Relaxed structures: Ga5AlN6

Biaxial strain was applied to Ga5AlN6 in the (001) plane. Positive strain is tensile. Indices refer to the conventional cell of the ordered crystal (Cm). On the hexagonal axes of the simpler crystal in which Al and Ga aren't told apart, (001) is of the type {10-11}. The atoms and the rest of the lattice relaxed, so that the only stress is the imposed one.

Ga5AlN6 (Cm), -3% biaxial strain in the (001) plane, relaxed in PBE (VASP):
{"group": "Cm", "cell": {"a": 11.451, "b": 3.107, "c": 7.755, "beta": 104.76}, "sites": [["Al", "2a", 0.2226, 0.5, 0.9425], ["Ga", "2a", 0.0558, 0, 0.6103], ["Ga", "2a", 0.1119, 0, 0.2191], ["Ga", "2a", 0.2772, 0.5, 0.5558], ["Ga", "2a", 0.3876, 0, 0.274], ["Ga", "2a", 0.4443, 0, 0.8888], ["N", "2a", 0.0992, 0.5, 0.0649], ["N", "2a", 0.1557, 0.5, 0.6915], ["N", "2a", 0.2625, 0, 0.4026], ["N", "2a", 0.3159, 0, 0.0143], ["N", "2a", 0.4291, 0.5, 0.7357], ["N", "2a", 0.488, 0.5, 0.3504]]}

Ga5AlN6 (Cm), -1.5% biaxial strain in the (001) plane, relaxed in PBE (VASP):
{"group": "Cm", "cell": {"a": 11.628, "b": 3.155, "c": 7.683, "beta": 104.97}, "sites": [["Al", "2a", 0.2228, 0.5, 0.9432], ["Ga", "2a", 0.0563, 0, 0.6114], ["Ga", "2a", 0.112, 0, 0.2193], ["Ga", "2a", 0.2774, 0.5, 0.5561], ["Ga", "2a", 0.3881, 0, 0.2751], ["Ga", "2a", 0.4443, 0, 0.8892], ["N", "2a", 0.0996, 0.5, 0.0653], ["N", "2a", 0.1549, 0.5, 0.6897], ["N", "2a", 0.2629, 0, 0.4032], ["N", "2a", 0.315, 0, 0.0126], ["N", "2a", 0.4296, 0.5, 0.7363], ["N", "2a", 0.4872, 0.5, 0.3486]]}

Ga5AlN6 (Cm), +1.5% biaxial strain in the (001) plane, relaxed in PBE (VASP):
{"group": "Cm", "cell": {"a": 11.982, "b": 3.251, "c": 7.54, "beta": 105.44}, "sites": [["Al", "2a", 0.2231, 0.5, 0.9445], ["Ga", "2a", 0.057, 0, 0.6132], ["Ga", "2a", 0.1123, 0, 0.2199], ["Ga", "2a", 0.2777, 0.5, 0.5569], ["Ga", "2a", 0.3888, 0, 0.2769], ["Ga", "2a", 0.4443, 0, 0.89], ["N", "2a", 0.1003, 0.5, 0.0664], ["N", "2a", 0.1533, 0.5, 0.686], ["N", "2a", 0.2639, 0, 0.4046], ["N", "2a", 0.3132, 0, 0.009], ["N", "2a", 0.4305, 0.5, 0.7378], ["N", "2a", 0.4856, 0.5, 0.3449]]}

Ga5AlN6 (Cm), +3% biaxial strain in the (001) plane, relaxed in PBE (VASP):
{"group": "Cm", "cell": {"a": 12.159, "b": 3.299, "c": 7.471, "beta": 105.69}, "sites": [["Al", "2a", 0.2231, 0.5, 0.9449], ["Ga", "2a", 0.0573, 0, 0.6139], ["Ga", "2a", 0.1124, 0, 0.2202], ["Ga", "2a", 0.2779, 0.5, 0.5573], ["Ga", "2a", 0.3891, 0, 0.2775], ["Ga", "2a", 0.4444, 0, 0.8904], ["N", "2a", 0.1008, 0.5, 0.0671], ["N", "2a", 0.1526, 0.5, 0.684], ["N", "2a", 0.2644, 0, 0.4055], ["N", "2a", 0.3123, 0, 0.0072], ["N", "2a", 0.431, 0.5, 0.7387], ["N", "2a", 0.4848, 0.5, 0.343]]}

Ga5AlN6 (Cm), +3% biaxial strain in the (001) plane, other dimensions held, relaxed in PBE (VASP):
{"group": "Cm", "cell": {"a": 12.159, "b": 3.299, "c": 7.627, "beta": 105.63}, "sites": [["Al", "2a", 0.2229, 0.5, 0.9444], ["Ga", "2a", 0.057, 0, 0.6132], ["Ga", "2a", 0.1123, 0, 0.22], ["Ga", "2a", 0.2777, 0.5, 0.5569], ["Ga", "2a", 0.3888, 0, 0.2768], ["Ga", "2a", 0.4443, 0, 0.8899], ["N", "2a", 0.1005, 0.5, 0.0666], ["N", "2a", 0.1533, 0.5, 0.6859], ["N", "2a", 0.264, 0, 0.4049], ["N", "2a", 0.313, 0, 0.0088], ["N", "2a", 0.4306, 0.5, 0.738], ["N", "2a", 0.4855, 0.5, 0.3447]]}
